CdZnGeO4 (Imma)

This crystal was modelled from CdZnSiO4 (Imma; itself made from ZnGa2O4 by substitution) by replacing Si by Ge.

Method
Structure relaxed by PBEsol in the program Quantum ESPRESSO. Also run on that structure: the hybrid HSE06@PBE (GPAW). Relaxed separately: the machine-learned potential MACE-MPA-0.

Computing times, on virtual CPUs of a shared server
Method | k-points | One run
PBEsol (Quantum ESPRESSO) | 6×6×6 | 2.9 min on 8 CPUs
HSE06@PBE (GPAW) | 3×3×3 | not given
MACE-MPA-0 | n/a | under 1 s on 1 CPU
One run is the wall time to compute the 14-atom cell from scratch, at fixed geometry with those k-points, plus any analysis of its bands, orbitals and charges, which differs between methods.

Structure
{"space_group": "Imma (No. 74)", "abc_angstrom": [6.018, 6.079, 8.9], "angles": [90, 90, 90], "sites": [["O", "8i", 0.2205, 0.75, 0.0054], ["O", "8h", 0, 0.5083, 0.2083], ["Ge", "4a", 0, 0, 0], ["Zn", "4e", 0, 0.25, 0.6449], ["Cd", "4c", 0.25, 0.25, 0.25]]}

Zn has 4 O at 1.97 to 2.09 Å; Cd has 6 O at 2.21 to 2.28 Å; Ge has 6 O at 1.85 to 2.02 Å.

Properties
Property | Method and value
Band gap (eV) | PBEsol gives 0.62, HSE06@PBE gives 2.24
Formation energy (eV/atom) | PBEsol gives −1.400, MACE-MPA-0 gives −1.480
Volume per atom (Å³) | PBEsol gives 11.63, MACE-MPA-0 gives 12.24
Bulk modulus (GPa) | MACE-MPA-0 gives 134
Harmonic-mean electron mass (m_e) | PBEsol gives 0.194

In PBEsol the gap is direct; the valence edge is mainly O p; the conduction edge is mainly Zn s and O s.

Stability
At 0 K, MACE-MPA-0 finds no imaginary vibration at the zone centre.